Monoclinic SrCaAg2O4 from first principles

SrCaAg2O4 was modelled from SrAgO2 (C2/m) by replacing 50% of the Sr by Ca in an ordered pattern, then rearranging the Ca and Sr atoms into a pattern of space group C2/c.

The geometry is from HSE06 (VASP, 520 eV cutoff) under symmetry constraints. Single-point runs followed with MGGAC (VASP). Values from r2SCAN (VASP) and the machine-learned potential SevenNet-0+D3(BJ) follow a separate relaxation.

Computing times, on virtual CPUs of a shared Intel Xeon server
Method | k-points | One run
HSE06 (VASP) | 3×3×3 | 25 min on 16 CPUs
r2SCAN (VASP) | 5×4×4 | 3.4 min on 12 CPUs
MGGAC (VASP) | 5×4×4 | 5.8 min on 6 CPUs
sX-LDA (VASP) | 3×3×3 | 29 min on 16 CPUs
SevenNet-0+D3(BJ) | n/a | under 1 s on 1 CPU
One run is the wall time to compute the 16-atom cell from scratch, at fixed geometry with those k-points, plus any analysis of its bands, orbitals and charges, which differs between methods. Semilocal runs correct the energies, forces and stresses of HSE06 (VASP) for a coarse k-mesh, and a single run's time leaves them out.

MGGAC is a meta-GGA whose exchange comes from a model hole and depends on the kinetic energy density alone. The HSE06 k-mesh is coarse, which can put its gap about 0.05 eV off.

The crystal is monoclinic, C2/c (No. 15), with a = 9.823 Å, b = 9.431 Å, c = 7.005 Å, β = 134.3°. Its sites are O 8f (0.262, 0.034, 0.015), 8f (0.093, 0.257, 0.089); Ca 4b (0, 1/2, 0); Sr 4a (0, 0, 0); Ag 4c (1/4, 1/4, 0), 4d (1/4, 3/4, 0). Sr has 6 O at 2.51 to 2.60 Å; Ca has 6 O at 2.39 to 2.45 Å.

Property | Method and value
Band gap (eV) | HSE06 gives 1.56, r2SCAN gives 0.45, MGGAC gives 0.80
Formation energy (eV/atom) | HSE06 gives −1.492, r2SCAN gives −1.723, SevenNet-0+D3(BJ) gives −1.601
Volume per atom (Å³) | HSE06 gives 14.52, r2SCAN gives 14.43, SevenNet-0+D3(BJ) gives 14.29
Bulk modulus (GPa) | SevenNet-0+D3(BJ) gives 87
Harmonic-mean electron mass (m_e) | r2SCAN gives 0.382
Harmonic-mean hole mass (m_e) | r2SCAN gives 0.80

In HSE06 the gap is indirect.

At 0 K, SevenNet-0+D3(BJ) finds no imaginary vibration at the zone centre. In HSE06 another ordering, of space group P-1, lies 2 meV/atom lower.